Tetragonal PdAgCd from first principles

This crystal was derived from PdAgIn (I4mm; itself made from Ag by substitution) by replacing In by Cd.

The DFT code relaxed the cell in r2SCAN, with the DFT code's soft PAW datasets, plane waves to 500 eV, Gaussian smearing of 0.1 eV. A copy was also relaxed with PBEsol.

Computing times, on virtual CPUs of a shared Intel Xeon (Granite Rapids) server
Method | k-points | One run
r2SCAN | 12×12×12 | 2.3 min on 1 CPU
PBEsol | 12×12×12 | 1.9 min on 1 CPU
r2SCAN (second run) | 12×12×12 | 72 s on 1 CPU
One run is the wall time to compute the 3-atom cell from scratch, at fixed geometry with those k-points, plus any analysis of its bands, orbitals and charges, which differs between methods.

A machine-learned potential finds that this structure, once disturbed, distorts and gains at least 14 meV per atom. The plasma energy is the unscreened one, from the bands' slopes on the Fermi surface, which was sampled on a fine grid of its own, and not on the k-mesh. It is not the plasmon's energy, which is shifted by transitions between bands. Among metals that have been measured, Drude fits to optical data mostly come within 10% of such values for simple and noble metals. They are up to about 40% lower for transition metals and their compounds, and lower still for strongly correlated ones. The mean over directions is a root mean square. The product ρλ of resistivity and mean free path follows from the Fermi surface alone, which was sampled on a fine grid of its own, and not on the k-mesh. It assumes one mean free path λ for all electrons, and gives neither ρ nor λ by itself. The smaller it is, the less resistivity a thin film's or wire's surfaces add. As a guide to real films it is rough: among metals that have been measured, fits to resistivity against thickness match it for some, and are larger for most, at times tenfold. The mean over directions is a harmonic one.

Method | Formation energy (eV/atom) | Volume per atom (Å³) | Drude plasma energy (mean over directions), in eV | Resistivity times mean free path, ρλ (mean over directions), in 10⁻¹⁶ Ω m²
r2SCAN | −0.223 | 17.22 | 7.96 | 8.99
PBEsol | −0.196 | 16.71 | 7.72 | 8.94

It has no band gap in r2SCAN, and the states at the Fermi level are mainly Pd d, Ag s and Cd s.

At 0 K, PBEsol finds it unstable against strain.

The crystal is tetragonal, I4mm (No. 107), with a = 3.374 Å, c = 9.078 Å. Its sites are Pd 2a (0, 0, 0.002); Ag 2a (0, 0, 0.336); Cd 2a (0, 0, 0.662).